Tetragonal In2ScAgPd2 from first principles

In2ScAgPd2 was derived from Mg2ScPd3 (P4/mmm) by replacing Mg by In, then replacing 33.3% of the Pd by Ag in an ordered pattern.

How was it computed?
We optimised the atoms and lattice with plane-wave r2SCAN in VASP, keeping the symmetry. For comparison we relaxed it with PBEsol (VASP) and the machine-learned potential MACE-MPA-0.

Computing times, on virtual CPUs of a shared Intel Xeon server
Method | k-points | One run
r2SCAN (VASP) | 7×7×7 | not given
r2SCAN (GPAW) | 7×7×7 | 43 min on 8 CPUs
PBEsol (VASP) | 7×7×7 | not given
OFR2 (VASP) | 7×7×7 | not given
MACE-MPA-0 | n/a | under 1 s on 1 CPU
One run is the wall time to compute the 12-atom cell from scratch, at fixed geometry with those k-points, plus any analysis of its bands, orbitals and charges, which differs between methods.

The density of states is a broadened average over interpolated bands, and can be 20% or more from the value at the Fermi level itself.

Where are the atoms?
The crystal is tetragonal, I4mm (No. 107), with a = 4.794 Å, c = 19.202 Å. Its sites are In 4b (0, 1/2, 0.1649), 4b (0, 1/2, 0.3366); Sc 4b (0, 1/2, 0.4972); Ag 2a (0, 0, 0.2499), 2a (0, 0, 0.5813); Pd 2a (0, 0, 0.7558), 2a (0, 0, 0.0758), 2a (0, 0, 0.4208), 2a (0, 0, 0.9192).

What does the calculation predict?
Method | Formation energy (eV/atom) | Volume per atom (Å³) | Bulk modulus (GPa) | Density of states within 0.4 eV of E_F (states/eV per atom)
r2SCAN | −0.529 | 18.39 | n/a | 0.32
PBEsol | −0.509 | 17.90 | n/a | 0.34
MACE-MPA-0 | −0.494 | 18.76 | 83 | n/a

It has no band gap in r2SCAN.

What is known of its stability?
At 0 K, MACE-MPA-0 finds no imaginary vibration in a supercell of 48 atoms. Its r2SCAN energy of mixing from In2ScPd3 and In2ScAg3 in the P4/mmm structure is −6 meV/atom.